Relaxed structures: Nb2CuSn

One point defect at a time was put into Nb2CuSn: Cu vacancy; Nb vacancy; Sn vacancy. The perfect cell has 32 atoms. Its lattice was held, and the atoms relaxed.

Nb2CuSn (P4/mmm), relaxed in PBEsol (VASP):
{"group": "P4/mmm", "cell": {"a": 3.926, "c": 4.347}, "sites": [["Cu", "1a", 0, 0, 0], ["Nb", "2e", 0, 0.5, 0.5], ["Sn", "1c", 0.5, 0.5, 0]]}

A neutral Cu vacancy in Nb2CuSn (P4/mmm), 32-atom cell, relaxed in r2SCAN (our DFT code):
{"group": "I4/mmm", "cell": {"a": 11.192, "c": 8.768}, "sites": [["Cu", "2b", 0, 0, 0.5], ["Cu", "4c", 0, 0.5, 0], ["Cu", "8h", 0.2495, 0.2495, 0], ["Nb", "16k", 0.1246, 0.3754, 0.25], ["Nb", "16m", 0.1249, 0.1249, 0.2515], ["Sn", "8i", 0, 0.2458, 0], ["Sn", "8j", 0, 0.2508, 0.5]]}

A neutral Cu vacancy in Nb2CuSn (P4/mmm), 32-atom cell, relaxed in PBEsol (VASP):
{"group": "I4/mmm", "cell": {"a": 11.105, "c": 8.693}, "sites": [["Cu", "2b", 0, 0, 0.5], ["Cu", "4c", 0, 0.5, 0], ["Cu", "8h", 0.2493, 0.2493, 0], ["Nb", "16k", 0.1246, 0.3754, 0.25], ["Nb", "16m", 0.1247, 0.1247, 0.2522], ["Sn", "8i", 0, 0.2445, 0], ["Sn", "8j", 0, 0.2512, 0.5]]}

A neutral Nb vacancy in Nb2CuSn (P4/mmm), 32-atom cell, relaxed in r2SCAN (our DFT code):
{"group": "Fmmm", "cell": {"a": 8.768, "b": 15.828, "c": 15.828}, "sites": [["Cu", "16j", 0.25, 0.25, 0.1239], ["Cu", "16n", 0.25, 0, 0.1277], ["Nb", "4b", 0, 0, 0.5], ["Nb", "8c", 0, 0.25, 0.25], ["Nb", "8h", 0, 0.2483, 0], ["Nb", "8i", 0, 0, 0.2499], ["Nb", "16m", 0, 0.1222, 0.1237], ["Nb", "16m", 0, 0.1254, 0.3764], ["Sn", "16k", 0.25, 0.1258, 0.25], ["Sn", "16o", 0.2454, 0.1204, 0]]}

A neutral Nb vacancy in Nb2CuSn (P4/mmm), 32-atom cell, relaxed in PBEsol (VASP):
{"group": "Fmmm", "cell": {"a": 8.693, "b": 15.705, "c": 15.705}, "sites": [["Cu", "16j", 0.25, 0.25, 0.1237], ["Cu", "16n", 0.2494, 0, 0.3724], ["Nb", "4b", 0, 0, 0.5], ["Nb", "8c", 0, 0.25, 0.25], ["Nb", "8h", 0, 0.2482, 0], ["Nb", "8i", 0, 0, 0.2498], ["Nb", "16m", 0, 0.122, 0.1235], ["Nb", "16m", 0, 0.1255, 0.3763], ["Sn", "16k", 0.25, 0.1259, 0.25], ["Sn", "16o", 0.2454, 0.1202, 0]]}

A neutral Sn vacancy in Nb2CuSn (P4/mmm), 32-atom cell, relaxed in r2SCAN (our DFT code):
{"group": "I4/mmm", "cell": {"a": 11.192, "c": 8.768}, "sites": [["Cu", "8i", 0, 0.2514, 0], ["Cu", "8j", 0, 0.247, 0.5], ["Nb", "16k", 0.1253, 0.3747, 0.25], ["Nb", "16m", 0.1233, 0.1233, 0.2379], ["Sn", "2b", 0, 0, 0.5], ["Sn", "4c", 0, 0.5, 0], ["Sn", "8h", 0.2465, 0.2465, 0.5]]}

A neutral Sn vacancy in Nb2CuSn (P4/mmm), 32-atom cell, relaxed in PBEsol (VASP):
{"group": "I4/mmm", "cell": {"a": 11.105, "c": 8.693}, "sites": [["Cu", "8i", 0, 0.25, 0], ["Cu", "8j", 0, 0.2473, 0.5], ["Nb", "16k", 0.1252, 0.3748, 0.25], ["Nb", "16m", 0.1232, 0.1232, 0.2386], ["Sn", "2b", 0, 0, 0.5], ["Sn", "4c", 0, 0.5, 0], ["Sn", "8h", 0.2466, 0.2466, 0.5]]}
